Relaxed structures: WMo2ReS8

Biaxial strain was applied to WMo2ReS8 in the (0001) plane. Positive strain is tensile. The atoms and the rest of the lattice relaxed, so that the only stress is the imposed one.

WMo2ReS8 (P-6m2), -1.2% biaxial strain in the (0001) plane, relaxed in PBE+D3(BJ) (GPAW):
{"group": "P-6m2", "cell": {"a": 3.109, "c": 24.17}, "sites": [["Mo", "2h", "1/3", "2/3", 0.2487], ["Re", "1e", "2/3", "1/3", 0], ["S", "2h", "1/3", "2/3", 0.0659], ["S", "2h", "1/3", "2/3", 0.4341], ["S", "2i", "2/3", "1/3", 0.1833], ["S", "2i", "2/3", "1/3", 0.3141], ["W", "1f", "2/3", "1/3", 0.5]]}

WMo2ReS8 (P-6m2), +1.2% biaxial strain in the (0001) plane, relaxed in PBE+D3(BJ) (GPAW):
{"group": "P-6m2", "cell": {"a": 3.184, "c": 23.878}, "sites": [["Mo", "2h", "1/3", "2/3", 0.2477], ["Re", "1e", "2/3", "1/3", 0], ["S", "2h", "1/3", "2/3", 0.0641], ["S", "2h", "1/3", "2/3", 0.4345], ["S", "2i", "2/3", "1/3", 0.1825], ["S", "2i", "2/3", "1/3", 0.3128], ["W", "1f", "2/3", "1/3", 0.5]]}

WMo2ReS8 (P-6m2), +2.4% biaxial strain in the (0001) plane, relaxed in PBE+D3(BJ) (GPAW):
{"group": "P-6m2", "cell": {"a": 3.222, "c": 23.776}, "sites": [["Mo", "2h", "1/3", "2/3", 0.2477], ["Re", "1e", "2/3", "1/3", 0], ["S", "2h", "1/3", "2/3", 0.0629], ["S", "2h", "1/3", "2/3", 0.4347], ["S", "2i", "2/3", "1/3", 0.1828], ["S", "2i", "2/3", "1/3", 0.3125], ["W", "1f", "2/3", "1/3", 0.5]]}

WMo2ReS8 (P-6m2), +2.4% biaxial strain in the (0001) plane, other dimensions held, relaxed in PBE+D3(BJ) (GPAW):
{"group": "P-6m2", "cell": {"a": 3.222, "c": 24.005}, "sites": [["Mo", "2h", "1/3", "2/3", 0.2476], ["Re", "1e", "2/3", "1/3", 0], ["S", "2h", "1/3", "2/3", 0.0623], ["S", "2h", "1/3", "2/3", 0.4353], ["S", "2i", "2/3", "1/3", 0.1833], ["S", "2i", "2/3", "1/3", 0.3119], ["W", "1f", "2/3", "1/3", 0.5]]}
